Relaxed structures from a DFT study of interstitial Mn in SiC (F-43m)

They can include metastable forms and reference structures, such as a clean host or a free molecule. Learned potentials proposed many of the starting structures, and made any amorphous part.

A periodic cell (C36MnSi36, charge +3, atomic moments summing to 3.3 μB), relaxed in r2SCAN:
73
Lattice="0 -4.3567 8.7134 8.7134 0 4.3567 -4.3567 8.7134 0" pbc="T T T"
C 1.1 1.076 1.069
C -1.095 3.245 1.073
Si 2.176 -0.003 2.177
Si 0.011 2.162 2.151
Si -2.17 4.342 2.159
Si 0.017 6.523 2.176
C 1.089 -1.1 3.245
C -1.071 1.054 3.223
C 1.087 3.246 3.248
C -1.092 5.434 3.244
C 3.267 1.071 3.252
C 3.238 5.414 3.266
C 1.094 7.611 3.255
Si 0.01 -0.023 4.333
Si 4.356 -0.018 4.338
Si 2.196 2.165 4.324
Si 4.351 4.335 4.345
Si 0.031 4.373 4.307
Si -2.172 6.537 4.323
Si 2.165 6.527 4.349
Si 8.682 0.014 4.369
Si 6.533 2.141 4.356
C 3.274 -1.11 5.425
C 1.119 1.057 5.411
C 5.443 1.065 5.431
C -1.064 3.298 5.421
C 3.264 3.252 5.421
C 1.091 5.431 5.436
C 5.428 5.419 5.448
C -3.278 5.455 5.406
C 3.268 7.602 5.428
Si 0.002 -2.202 6.523
Si 2.195 -0.037 6.513
Si 6.529 -0.03 6.501
Mn -2.185 2.136 6.509
Si 0.172 2.156 6.52
Si 4.344 2.155 6.494
Si 2.198 4.352 6.51
Si -2.174 4.512 6.516
Si 0.013 6.529 6.508
Si 4.348 6.526 6.533
C 1.094 -1.111 7.601
C 5.458 -1.108 7.605
C -1.055 1.055 7.639
C 3.271 1.075 7.606
C -3.271 3.302 7.63
C 1.118 3.271 7.617
C 5.429 3.264 7.578
C 3.271 5.428 7.604
C -1.067 5.463 7.624
Si 6.522 2.145 8.518
Si 2.178 -2.189 8.706
Si 6.53 -2.22 8.681
Si 0.031 -0.061 8.725
Si 4.32 -0.068 8.656
Si 2.179 2.155 8.694
Si 0.005 4.345 8.699
Si 4.354 4.347 8.689
Si -2.171 2.163 8.866
C 5.441 -3.282 9.783
C 3.266 -1.105 9.794
C 7.637 -1.131 9.767
C 5.416 1.043 9.758
C 1.086 1.077 9.781
C -1.071 3.273 9.816
C 3.243 3.273 9.773
Si 4.34 -2.219 10.871
Si 6.524 -0.206 10.867
Si 2.164 -0.031 10.871
Si 4.181 2.153 10.866
Si 2.159 4.354 10.881
C 7.62 -3.282 11.96
C 5.428 -1.136 11.981

A periodic cell (C36MnSi36, charge +1), relaxed in r2SCAN:
73
Lattice="0 -4.3567 8.7134 8.7134 0 4.3567 -4.3567 8.7134 0" pbc="T T T"
Si 0 0.002 0.003
C 1.093 1.085 1.087
C -1.09 3.266 1.086
Si 2.197 -0.001 2.155
Si 0.009 2.184 2.175
Si -2.173 4.377 2.15
Si 0.009 6.535 2.172
C 1.139 -1.142 3.217
C -1.091 1.083 3.254
C 3.258 1.077 3.266
C 1.093 3.266 3.258
C -1.078 5.436 3.255
C 3.266 5.445 3.267
C 1.088 7.624 3.266
Si 0.1 -0.105 4.255
Si 2.172 2.182 4.342
Si 0.014 4.354 4.342
Si 4.353 -0.009 4.355
Si 6.536 2.154 4.382
Si 4.332 4.36 4.368
Si -2.153 6.508 4.357
Si 2.175 6.537 4.353
C 3.267 -1.099 5.443
Mn -1.089 1.09 5.445
C 1.099 1.085 5.446
C -1.085 3.276 5.443
C 3.248 3.269 5.442
C -3.266 5.445 5.444
C 1.09 5.446 5.443
C 5.444 5.447 5.424
C 3.267 7.623 5.444
C 5.435 1.078 5.453
Si 0.007 -2.182 6.547
Si 2.181 -0.014 6.541
Si 6.522 -0.015 6.535
Si 4.329 2.174 6.513
Si -2.184 4.357 6.544
Si 2.192 4.381 6.532
Si -0.001 6.53 6.533
Si 4.354 6.521 6.509
Si 0.106 2.277 6.635
C 1.093 -1.095 7.625
C 5.439 -1.096 7.622
C -1.084 1.089 7.632
C 3.266 1.088 7.624
C -3.269 3.273 7.627
C 5.395 3.317 7.571
C -1.087 5.445 7.625
C 3.267 5.463 7.621
C 1.14 3.317 7.672
Si 6.431 2.279 8.609
Si 2.179 -2.179 8.711
Si 6.521 -2.173 8.707
Si 0.014 -0.008 8.713
Si 4.355 -0.012 8.705
Si -2.183 2.192 8.706
Si 2.205 2.177 8.736
Si 0.002 4.378 8.73
Si 4.337 4.383 8.717
C 5.445 -3.261 9.813
C 3.267 -1.093 9.803
C 7.624 -1.101 9.804
C 1.097 1.09 9.8
C 5.433 1.089 9.801
C -1.078 3.267 9.792
C 3.275 3.277 9.811
Si 4.334 -2.196 10.891
Si 2.183 0.001 10.889
Si 4.359 2.191 10.903
Si 2.177 4.361 10.899
Si 6.436 -0.102 10.992
C 7.622 -3.268 11.987
C 5.397 -1.139 12.03

A periodic cell (C36MnSi36, charge +5, atomic moments summing to 1.8 μB), relaxed in r2SCAN:
73
Lattice="0 -4.3567 8.7134 8.7134 0 4.3567 -4.3567 8.7134 0" pbc="T T T"
C 1.108 1.069 1.057
C -1.099 3.252 1.06
Si 0.013 2.159 2.142
Si 2.177 -0.001 2.188
Si -2.171 4.34 2.16
Si 0.018 6.522 2.187
C 1.09 -1.099 3.246
C -1.069 1.054 3.218
C 3.268 1.071 3.251
C 1.08 3.239 3.254
C -1.103 5.426 3.258
C 3.238 5.411 3.269
C 1.092 7.608 3.258
Si 0.013 -0.026 4.329
Si 4.356 -0.018 4.338
Si 2.209 2.165 4.323
Si 4.349 4.329 4.344
Si 0.046 4.387 4.292
Si -2.172 6.546 4.329
Si 2.156 6.521 4.348
Si 8.663 0.025 4.385
Si 6.53 2.136 4.354
C 3.275 -1.106 5.427
C 1.123 1.057 5.406
C 5.447 1.063 5.428
C -1.109 3.239 5.446
C 3.266 3.253 5.421
C 1.081 5.42 5.449
C -3.279 5.454 5.406
C 3.276 7.59 5.422
C 5.425 5.415 5.452
Si 0 -2.198 6.521
Si 2.203 -0.035 6.511
Si 6.527 -0.03 6.495
Mn -2.16 2.136 6.532
Si 0.222 2.179 6.5
Si 4.346 2.155 6.486
Si 2.207 4.351 6.512
Si -2.173 4.544 6.517
Si 0.01 6.536 6.508
Si 4.347 6.525 6.546
C 1.085 -1.096 7.593
C 5.464 -1.103 7.61
C -1.101 1.075 7.595
C 3.276 1.082 7.605
C -3.242 3.241 7.587
C 1.116 3.275 7.623
C 5.426 3.264 7.577
C 3.272 5.425 7.607
C -1.071 5.466 7.626
Si 6.526 2.151 8.488
Si 4.307 -0.07 8.639
Si 2.178 -2.178 8.706
Si 6.529 -2.228 8.679
Si 0.049 -0.06 8.743
Si 2.183 2.155 8.693
Si 0.006 4.35 8.705
Si 4.351 4.344 8.688
Si -2.191 2.184 8.917
C 5.44 -3.284 9.782
C 3.271 -1.095 9.797
C 7.637 -1.133 9.759
C 1.082 1.086 9.783
C 5.453 1.088 9.791
C -1.07 3.273 9.82
C 3.241 3.272 9.773
Si 4.338 -2.226 10.868
Si 6.519 -0.238 10.86
Si 2.162 -0.029 10.872
Si 4.154 2.158 10.871
Si 2.151 4.351 10.879
C 7.63 -3.292 11.952
C 5.425 -1.142 11.978

A periodic cell (C36MnSi36, charge +2, atomic moments summing to 4 μB), relaxed in r2SCAN:
73
Lattice="0 -4.3567 8.7134 8.7134 0 4.3567 -4.3567 8.7134 0" pbc="T T T"
C 1.097 1.074 1.072
C -1.09 3.244 1.076
Si 2.177 -0.004 2.175
Si 0.013 2.161 2.154
Si -2.17 4.34 2.16
Si 0.019 6.522 2.172
C 1.088 -1.101 3.245
C -1.074 1.052 3.221
C 1.092 3.245 3.245
C -1.088 5.434 3.242
C 3.269 1.069 3.251
C 3.24 5.413 3.268
C 1.095 7.609 3.255
Si 0.004 -0.022 4.334
Si 4.358 -0.018 4.339
Si 2.195 2.165 4.324
Si 4.353 4.337 4.342
Si 0.035 4.371 4.306
Si -2.172 6.535 4.322
Si 8.682 0.015 4.372
Si 6.532 2.148 4.356
Si 2.17 6.527 4.351
C 3.273 -1.113 5.422
C 1.118 1.053 5.407
C 5.442 1.066 5.432
C -1.048 3.29 5.383
C 3.264 3.252 5.421
C 1.093 5.431 5.432
C -3.278 5.453 5.406
C 3.266 7.604 5.432
C 5.428 5.417 5.453
Si 0 -2.197 6.523
Si 2.192 -0.035 6.512
Si 6.526 -0.029 6.507
Mn -2.178 2.158 6.517
Si 0.161 2.16 6.511
Si 4.342 2.156 6.499
Si 2.195 4.351 6.51
Si -2.174 4.498 6.514
Si 0.012 6.528 6.508
Si 4.345 6.525 6.533
C 1.096 -1.114 7.602
C 5.449 -1.111 7.602
C -1.046 1.03 7.647
C 3.262 1.071 7.598
C -3.307 3.293 7.646
C 1.114 3.268 7.616
C 5.426 3.262 7.58
C 3.268 5.427 7.606
C -1.07 5.454 7.62
Si 6.533 2.158 8.535
Si 2.179 -2.19 8.706
Si 6.528 -2.211 8.683
Si 4.325 -0.05 8.662
Si 0.033 -0.05 8.726
Si 2.18 2.155 8.693
Si 0.006 4.345 8.699
Si 4.352 4.344 8.69
Si -2.176 2.166 8.856
C 5.402 1.03 9.745
C 5.441 -3.281 9.783
C 3.265 -1.11 9.788
C 7.635 -1.133 9.766
C 1.096 1.073 9.788
C -1.07 3.269 9.812
C 3.242 3.271 9.772
Si 4.342 -2.211 10.871
Si 6.531 -0.18 10.874
Si 2.174 -0.029 10.871
Si 4.197 2.165 10.877
Si 2.161 4.354 10.88
C 7.618 -3.28 11.963
C 5.427 -1.137 11.981

A periodic cell (C36MnSi36, charge +4, atomic moments summing to 2.6 μB), relaxed in r2SCAN:
73
Lattice="0 -4.3567 8.7134 8.7134 0 4.3567 -4.3567 8.7134 0" pbc="T T T"
C 1.102 1.068 1.06
C -1.096 3.25 1.065
Si 0.013 2.157 2.145
Si 2.178 -0.002 2.183
Si -2.171 4.339 2.16
Si 0.022 6.521 2.185
C 1.089 -1.1 3.246
C -1.072 1.053 3.219
C 1.09 3.239 3.24
C 3.27 1.072 3.25
C -1.095 5.425 3.251
C 3.237 5.412 3.267
C 1.094 7.609 3.258
Si 0.012 -0.023 4.332
Si 4.357 -0.017 4.337
Si 2.203 2.164 4.321
Si 4.35 4.333 4.345
Si 0.044 4.362 4.296
Si -2.17 6.539 4.325
Si 8.667 0.002 4.383
Si 6.533 2.137 4.356
Si 2.16 6.523 4.35
C 3.276 -1.11 5.425
C 1.121 1.059 5.408
C 5.443 1.065 5.43
C -1.079 3.259 5.417
C 3.263 3.254 5.419
C 1.084 5.42 5.44
C 5.427 5.42 5.449
C -3.279 5.458 5.406
C 3.263 7.592 5.433
Si 0 -2.2 6.525
Si 2.201 -0.036 6.51
Si 6.525 -0.032 6.498
Si 0.198 2.149 6.529
Mn -2.18 2.158 6.515
Si 4.343 2.157 6.488
Si 2.203 4.353 6.512
Si -2.177 4.523 6.515
Si 0.012 6.529 6.506
Si 4.346 6.525 6.54
C 1.089 -1.101 7.597
C 5.457 -1.103 7.61
C -1.07 1.088 7.622
C 3.27 1.08 7.606
C -3.271 3.263 7.616
C 1.117 3.275 7.618
C 5.424 3.266 7.574
C 3.271 5.429 7.608
C -1.069 5.462 7.624
Si 6.517 2.145 8.496
Si 4.314 -0.061 8.648
Si 2.177 -2.187 8.705
Si 6.528 -2.22 8.684
Si 0.041 -0.058 8.735
Si 2.181 2.159 8.695
Si 0.008 4.346 8.704
Si 4.351 4.348 8.688
Si -2.162 2.156 8.893
C 5.441 -3.281 9.784
C 3.27 -1.098 9.793
C 7.636 -1.127 9.766
C 1.085 1.08 9.78
C 5.427 1.085 9.769
C -1.071 3.273 9.82
C 3.24 3.277 9.772
Si 4.343 -2.219 10.869
Si 6.532 -0.209 10.874
Si 2.166 -0.031 10.87
Si 4.158 2.153 10.862
Si 2.154 4.353 10.881
C 7.628 -3.291 11.958
C 5.431 -1.133 11.979

A periodic cell (C72MnSi72, charge +3, atomic moments summing to 3.3 μB), relaxed in r2SCAN:
145
Lattice="-8.7134 -6.535 6.535 -8.7134 -6.535 -6.535 8.7134 -6.535 6.535" pbc="T T T"
Si -8.727 -8.711 -4.334
Si -6.538 -6.517 -4.33
C -7.624 -7.625 -3.266
C -5.443 -5.439 -3.26
Si -13.056 -10.869 -2.181
Si -10.89 -8.715 -2.179
Si -6.534 -8.714 -2.179
Si -8.709 -6.534 -2.179
Si -4.359 -6.534 -2.178
C -9.797 -11.975 -1.085
C -14.14 -11.947 -1.068
C -11.975 -9.795 -1.085
C -7.623 -9.804 -1.091
C -3.265 -9.808 -1.095
C -9.805 -7.622 -1.096
C -5.446 -7.625 -1.091
C -3.27 -5.453 -1.086
Si -13.062 -13.059 0.011
Si -0.032 -13.034 0.037
Si -10.896 -10.895 -0.006
Si -6.537 -10.911 -0.027
Si -2.182 -10.888 0.002
Si -8.726 -8.717 -0.026
Si -4.341 -8.711 -0.025
Si 0.002 -8.718 0.003
Si -6.531 -6.517 -0.026
Si -2.174 -6.536 -0.004
Si -0.009 -4.367 0.013
Si -4.356 -4.35 -0.008
Si -2.2 -2.174 0.016
C -9.798 -14.157 1.095
C -14.142 -14.138 1.124
C -11.977 -11.977 1.095
C -7.617 -11.989 1.083
C -3.266 -11.986 1.086
C 1.094 -11.976 1.096
C -9.8 -9.797 1.09
C -5.427 -9.822 1.061
C -1.086 -9.807 1.086
C -7.639 -7.605 1.06
C -3.266 -7.63 1.086
C 1.087 -7.633 1.096
C -1.09 -5.451 1.092
C -5.45 -5.44 1.081
C -3.271 -3.272 1.093
C 1.072 -3.286 1.118
C -1.092 -1.095 1.093
Si -6.545 -8.725 1.994
Si -8.751 -10.945 2.133
Si -4.326 -6.499 2.138
Si -13.057 -15.252 2.202
Si -10.898 -13.079 2.176
Si -6.537 -13.101 2.16
Si -2.181 -13.07 2.183
Si -13.074 -10.888 2.183
Si -4.344 -10.903 2.168
Si 0 -10.885 2.187
Si -10.913 -8.717 2.166
Si -2.156 -8.71 2.164
Si 2.178 -8.716 2.188
Si 0.004 -6.54 2.182
Si -2.174 -4.353 2.176
Si 2.18 -4.375 2.202
C -5.428 -12.011 3.25
C -7.649 -9.829 3.237
C -9.807 -16.331 3.264
C -5.445 -16.336 3.267
C -11.976 -14.158 3.276
C -7.623 -14.163 3.268
C -3.263 -14.168 3.264
C -9.803 -11.986 3.276
C -1.085 -11.987 3.266
C -11.979 -9.803 3.268
C -3.24 -9.821 3.25
C 1.089 -9.803 3.271
C -9.828 -7.604 3.253
C -5.425 -7.577 3.256
C -1.089 -7.625 3.269
C 3.268 -7.627 3.27
C 1.087 -5.453 3.273
C -3.266 -5.444 3.273
C -1.092 -3.273 3.274
C 3.267 -3.269 3.269
Si -6.543 -11.085 4.349
Si -8.889 -8.723 4.349
Mn -6.538 -8.738 4.348
Si -8.727 -17.406 4.359
Si -10.892 -15.252 4.358
Si -6.535 -15.252 4.358
Si -8.727 -13.101 4.355
Si -4.341 -13.098 4.36
Si -10.915 -10.907 4.354
Si -2.156 -10.908 4.361
Si 2.179 -10.885 4.358
Si -4.184 -8.717 4.359
Si 0.004 -8.715 4.357
Si 4.353 -8.714 4.357
Si -2.157 -6.521 4.352
Si 2.178 -6.544 4.356
Si -6.534 -6.358 4.357
Si 0.004 -4.359 4.356
Si 4.354 -4.359 4.356
C -7.624 -16.337 5.446
C -5.445 -14.163 5.446
C -3.264 -11.989 5.44
C 1.088 -11.975 5.44
C -1.09 -9.803 5.447
C 3.269 -9.801 5.444
C 1.089 -7.627 5.444
C 5.446 -7.625 5.446
C 3.269 -5.454 5.44
C -9.806 -14.169 5.45
C -7.64 -12.012 5.467
C -9.828 -9.82 5.465
C -5.416 -9.817 5.488
C -7.627 -7.579 5.478
C -3.238 -7.604 5.464
Si -4.359 -15.25 6.539
Si -2.172 -13.077 6.537
Si 0.005 -10.889 6.532
Si -2.158 -8.718 6.548
Si 2.179 -8.715 6.526
Si -0.001 -6.547 6.524
Si 4.354 -6.539 6.532
Si -6.538 -17.403 6.555
Si -6.531 -13.101 6.556
Si -4.324 -10.943 6.573
Si -6.531 -8.716 6.715
C -5.444 -16.332 7.632
C -3.27 -14.158 7.62
C -5.451 -11.991 7.631
C -1.09 -11.978 7.62
C -3.269 -9.798 7.624
C 1.088 -9.796 7.617
C 3.27 -7.632 7.617
Si -4.356 -13.081 8.724
Si -0.007 -13.058 8.704
Si -2.175 -10.896 8.718
Si 2.182 -10.868 8.695
Si 0.003 -8.716 8.712
Si 4.356 -8.716 8.711
C -3.272 -11.976 9.799
C 1.073 -11.95 9.783
Si -2.201 -13.055 10.898
C -1.091 -11.978 11.977

A periodic cell (C72MnSi72, charge +1), relaxed in r2SCAN:
145
Lattice="-8.7134 -6.535 6.535 -8.7134 -6.535 -6.535 8.7134 -6.535 6.535" pbc="T T T"
Si -8.711 -6.532 -6.532
Si -6.537 -6.531 -4.353
C -7.623 -7.624 -3.266
C -5.445 -5.443 -3.268
Si -13.072 -10.89 -2.176
Si -10.897 -8.717 -2.182
Si -6.532 -8.712 -2.18
Si -8.713 -6.535 -2.18
Si -4.354 -6.531 -2.183
C -14.161 -11.978 -1.085
C -9.791 -11.971 -1.087
C -11.981 -9.804 -1.088
C -7.621 -9.8 -1.09
C -3.27 -9.806 -1.091
C -9.813 -7.623 -1.099
C -5.443 -7.621 -1.092
C -3.265 -5.444 -1.092
Si -13.076 -13.041 0.029
Si -10.89 -10.89 0.001
Si -6.541 -10.9 -0.003
Si -2.152 -10.887 -0.027
Si -8.739 -8.719 -0.027
Si -4.349 -8.705 -0.002
Si 0 -8.715 0
Si -6.528 -6.506 -0.029
Si -2.179 -6.532 -0.003
Si -4.352 -4.353 -0.004
Si -0.025 -4.352 0.028
Si -2.177 -2.181 0
C -3.212 -12.039 1.032
C -7.678 -7.567 1.032
C -14.161 -14.156 1.092
C -9.79 -14.158 1.1
C -11.978 -11.97 1.1
C -7.625 -11.986 1.085
C 1.088 -11.978 1.092
C -9.801 -9.802 1.088
C -5.445 -9.803 1.082
C -1.09 -9.803 1.088
C -3.265 -7.62 1.085
C 1.087 -7.635 1.101
C -5.443 -5.444 1.085
C -1.099 -5.449 1.1
C -3.267 -3.267 1.09
C 1.093 -3.272 1.091
C -1.077 -1.1 1.088
Si -4.248 -11.001 2.068
Si -6.642 -8.604 2.069
Si -13.072 -15.247 2.18
Si -10.89 -13.069 2.18
Si -6.54 -13.074 2.17
Si -2.152 -13.098 2.183
Si -13.069 -10.886 2.185
Si -8.712 -10.9 2.17
Si -0.001 -10.891 2.18
Si -10.89 -8.715 2.18
Si -2.177 -8.704 2.171
Si 2.178 -8.719 2.185
Si -4.349 -6.532 2.171
Si 0.001 -6.535 2.181
Si -2.183 -4.355 2.183
Si 2.182 -4.359 2.181
Si 0.006 -2.183 2.182
C -11.981 -14.159 3.265
C -7.621 -14.161 3.271
C -3.269 -14.162 3.264
C -9.801 -11.982 3.268
C -5.445 -11.988 3.268
C -1.09 -11.983 3.267
C -11.977 -9.803 3.268
C -7.628 -9.803 3.267
Mn -5.445 -9.803 3.267
C -3.262 -9.802 3.268
C 1.086 -9.803 3.268
C -9.8 -7.623 3.267
C -5.445 -7.617 3.268
C -1.089 -7.623 3.269
C 3.268 -7.628 3.268
C -3.269 -5.445 3.272
C 1.091 -5.447 3.267
C -1.088 -3.268 3.268
C 3.269 -3.267 3.268
Si -10.897 -15.252 4.353
Si -6.531 -15.25 4.359
Si -8.739 -13.098 4.352
Si -4.348 -13.074 4.365
Si -10.89 -10.89 4.356
Si -2.178 -10.9 4.366
Si 2.178 -10.886 4.351
Si -8.712 -8.706 4.365
Si 0 -8.715 4.356
Si 4.359 -8.72 4.352
Si -6.541 -6.533 4.365
Si -2.151 -6.508 4.352
Si 2.176 -6.54 4.353
Si 0.006 -4.354 4.354
Si 4.354 -4.359 4.355
Si -6.642 -11.002 4.466
Si -4.248 -8.604 4.466
C -7.623 -16.336 5.446
C -9.813 -14.17 5.447
C 1.087 -11.971 5.435
C -9.8 -9.803 5.448
C -1.089 -9.802 5.448
C 3.269 -9.804 5.443
C 1.089 -7.628 5.444
C 5.45 -7.636 5.435
C 3.267 -5.45 5.444
C -5.443 -14.162 5.45
C -7.678 -12.039 5.504
C -3.265 -11.986 5.451
C -5.445 -9.803 5.453
C -7.625 -7.621 5.45
C -3.211 -7.566 5.504
Si -6.537 -17.423 6.54
Si -4.353 -15.252 6.54
Si -2.179 -13.074 6.539
Si -4.349 -10.901 6.538
Si 0.001 -10.891 6.535
Si -6.542 -8.706 6.538
Si 2.177 -8.718 6.531
Si 4.351 -6.565 6.506
Si 0.002 -6.539 6.532
Si -6.528 -13.099 6.565
Si -2.151 -8.718 6.563
C -5.446 -16.337 7.628
C -3.265 -14.162 7.628
C -5.443 -11.985 7.628
C -1.099 -11.971 7.623
C -3.269 -9.8 7.625
C 1.091 -9.805 7.625
C 3.268 -7.628 7.621
Si -4.353 -13.074 8.719
Si -0.025 -13.043 8.719
Si -2.183 -10.888 8.717
Si 2.182 -10.89 8.712
Si 0.007 -8.716 8.717
Si 4.355 -8.716 8.712
C -3.267 -11.981 9.805
C 1.093 -11.98 9.799
C -1.089 -9.803 9.803
C 3.268 -9.803 9.803
Si -2.177 -13.07 10.89
Si 0.006 -10.889 10.888
C -1.077 -11.982 11.971

A periodic cell (C72MnSi72, charge +2, atomic moments summing to 4 μB), relaxed in r2SCAN:
145
Lattice="-8.7134 -6.535 6.535 -8.7134 -6.535 -6.535 8.7134 -6.535 6.535" pbc="T T T"
C -9.809 -7.627 -5.439
Si -8.727 -8.709 -4.337
Si -6.538 -6.519 -4.336
C -9.805 -9.804 -3.262
C -7.624 -7.624 -3.266
C -5.444 -5.44 -3.262
Si -13.057 -10.87 -2.183
Si -10.892 -8.713 -2.179
Si -6.535 -8.713 -2.179
Si -8.71 -6.534 -2.179
Si -4.359 -6.534 -2.177
C -14.142 -11.951 -1.072
C -9.799 -11.976 -1.088
C -11.979 -9.796 -1.088
C -7.624 -9.803 -1.092
C -3.266 -9.805 -1.096
C -9.805 -7.622 -1.097
C -5.447 -7.624 -1.091
C -3.271 -5.45 -1.087
Si -13.062 -13.061 0.008
Si -0.034 -13.035 0.034
Si -10.897 -10.892 -0.006
Si -6.539 -10.908 -0.022
Si -2.183 -10.886 0
Si -8.727 -8.717 -0.021
Si -4.344 -8.71 -0.02
Si 0.003 -8.715 0.001
Si -6.533 -6.519 -0.02
Si -2.173 -6.535 -0.006
Si -0.008 -4.365 0.008
Si -4.357 -4.35 -0.008
Si -2.199 -2.174 0.014
C -9.799 -14.157 1.093
C -14.141 -14.141 1.119
C -11.98 -11.978 1.091
C -7.623 -11.988 1.081
C -3.267 -11.983 1.086
C 1.092 -11.974 1.096
C -9.809 -9.799 1.082
C -5.43 -9.821 1.059
C -1.085 -9.805 1.085
C -7.642 -7.607 1.06
C -3.261 -7.627 1.082
C 1.088 -7.631 1.095
C -5.448 -5.439 1.082
C -1.089 -5.448 1.091
C -3.272 -3.269 1.093
C 1.072 -3.284 1.118
Si -6.536 -8.714 2.014
Si -8.748 -10.926 2.143
Si -4.322 -6.5 2.143
Si -13.057 -15.252 2.199
Si -10.897 -13.076 2.178
Si -6.539 -13.091 2.161
Si -2.183 -13.068 2.184
Si -13.072 -10.889 2.181
Si -4.349 -10.9 2.169
Si 0.001 -10.885 2.185
Si -10.911 -8.716 2.164
Si -2.158 -8.71 2.164
Si 2.179 -8.714 2.185
Si 0.003 -6.538 2.18
Si -2.173 -4.35 2.176
Si 2.18 -4.373 2.198
C -5.43 -12.009 3.249
C -7.666 -9.844 3.225
C -3.239 -9.821 3.249
C -5.404 -7.583 3.224
C -9.805 -16.331 3.266
C -11.978 -14.158 3.274
C -7.624 -14.161 3.266
C -3.266 -14.165 3.265
C -9.808 -11.988 3.27
C -1.085 -11.985 3.266
C -11.98 -9.802 3.267
C 1.089 -9.801 3.27
C -9.831 -7.605 3.25
C -1.089 -7.624 3.267
C 3.268 -7.626 3.269
C 1.087 -5.452 3.272
C -3.261 -5.438 3.269
C 3.266 -3.268 3.268
Si -8.726 -17.407 4.359
Si -10.892 -15.249 4.357
Si -6.535 -15.248 4.356
Si -8.727 -13.091 4.353
Si -4.344 -13.09 4.359
Si -6.536 -11.056 4.357
Si -10.911 -10.906 4.353
Si -2.158 -10.906 4.36
Si 2.179 -10.885 4.357
Si -8.877 -8.712 4.357
Mn -6.535 -8.713 4.357
Si -4.193 -8.713 4.355
Si 0.003 -8.714 4.356
Si 4.354 -8.713 4.356
Si -2.159 -6.52 4.352
Si 2.178 -6.542 4.356
Si -6.534 -6.371 4.356
Si 0.002 -4.358 4.356
Si 4.353 -4.358 4.355
C -9.808 -18.508 5.443
C -7.623 -16.336 5.446
C -9.804 -14.166 5.448
C -5.446 -14.161 5.446
C -3.262 -11.988 5.442
C 1.088 -11.975 5.441
C -1.09 -9.802 5.446
C 3.268 -9.8 5.444
C 1.088 -7.626 5.443
C 5.445 -7.623 5.445
C 3.268 -5.452 5.439
C -7.642 -12.011 5.464
C -9.831 -9.82 5.464
C -5.404 -9.844 5.488
C -7.666 -7.582 5.488
C -3.24 -7.606 5.462
Si -4.359 -15.248 6.536
Si -2.174 -13.075 6.535
Si 0.003 -10.889 6.532
Si -2.16 -8.716 6.549
Si 2.178 -8.713 6.527
Si -0.001 -6.542 6.527
Si 4.353 -6.537 6.532
Si -6.538 -17.406 6.551
Si -6.532 -13.092 6.551
Si -4.322 -10.926 6.569
Si -6.535 -8.713 6.699
C -5.444 -16.332 7.63
C -3.271 -14.157 7.619
C -5.448 -11.988 7.63
C -1.09 -11.978 7.621
C -3.261 -9.799 7.631
C 1.088 -9.796 7.617
C 3.268 -7.629 7.617
Si -4.357 -13.077 8.72
Si -0.008 -13.061 8.704
Si -2.174 -10.892 8.719
Si 2.182 -10.87 8.696
Si 0.002 -8.712 8.712
Si 4.354 -8.713 8.711
C -3.272 -11.976 9.8
C 1.073 -11.952 9.783
C 3.267 -9.8 9.801
Si -2.199 -13.055 10.896

A periodic cell (C36MnSi36, charge +3, net moment 4 μB), relaxed in HSE06:
73
Lattice="0 -4.3567 8.7134 8.7134 0 4.3567 -4.3567 8.7134 0" pbc="T T T"
C 1.101 1.073 1.063
C -1.094 3.244 1.07
Si 0.014 2.161 2.145
Si 2.176 -0.001 2.176
Si -2.169 4.341 2.156
Si 0.012 6.521 2.178
C 1.09 -1.1 3.243
C -1.067 1.052 3.217
C 1.084 3.244 3.247
C -1.094 5.431 3.245
C 3.268 1.07 3.252
C 3.231 5.414 3.269
C 1.092 7.609 3.255
Si 0.011 -0.023 4.332
Si 4.356 -0.018 4.339
Si 2.197 2.166 4.322
Si 4.348 4.336 4.343
Si 0.027 4.368 4.308
Si -2.17 6.54 4.323
Si 8.684 0.009 4.364
Si 6.533 2.138 4.356
Si 2.16 6.527 4.354
C 3.276 -1.11 5.427
C 1.124 1.054 5.408
C 5.444 1.063 5.431
C -1.066 3.294 5.425
C 3.264 3.252 5.422
C 1.087 5.426 5.437
C -3.278 5.459 5.404
C 3.271 7.6 5.425
C 5.424 5.418 5.451
Si 0.004 -2.2 6.526
Si 2.201 -0.034 6.516
Si 6.531 -0.034 6.499
Mn -2.185 2.135 6.507
Si 0.182 2.155 6.517
Si 4.345 2.154 6.492
Si 2.197 4.352 6.51
Si -2.172 4.52 6.515
Si 0.016 6.532 6.51
Si 4.345 6.526 6.535
C 1.097 -1.107 7.601
C 5.459 -1.104 7.609
C -1.06 1.063 7.633
C 3.276 1.077 7.612
C -3.265 3.299 7.625
C 1.119 3.272 7.619
C 5.427 3.265 7.576
C 3.272 5.425 7.606
C -1.065 5.466 7.625
Si 6.525 2.145 8.506
Si 2.18 -2.185 8.707
Si 6.53 -2.221 8.681
Si 0.025 -0.061 8.719
Si 4.325 -0.064 8.662
Si 2.178 2.154 8.696
Si 0.005 4.346 8.701
Si 4.356 4.346 8.692
Si -2.173 2.162 8.874
C 5.441 -3.281 9.784
C 3.266 -1.099 9.796
C 7.64 -1.134 9.765
C 1.079 1.076 9.778
C 5.426 1.055 9.767
C -1.071 3.273 9.816
C 3.239 3.275 9.774
Si 4.338 -2.218 10.87
Si 6.525 -0.219 10.867
Si 2.157 -0.029 10.87
Si 4.169 2.154 10.868
Si 2.155 4.355 10.884
C 7.621 -3.283 11.959
C 5.426 -1.138 11.983
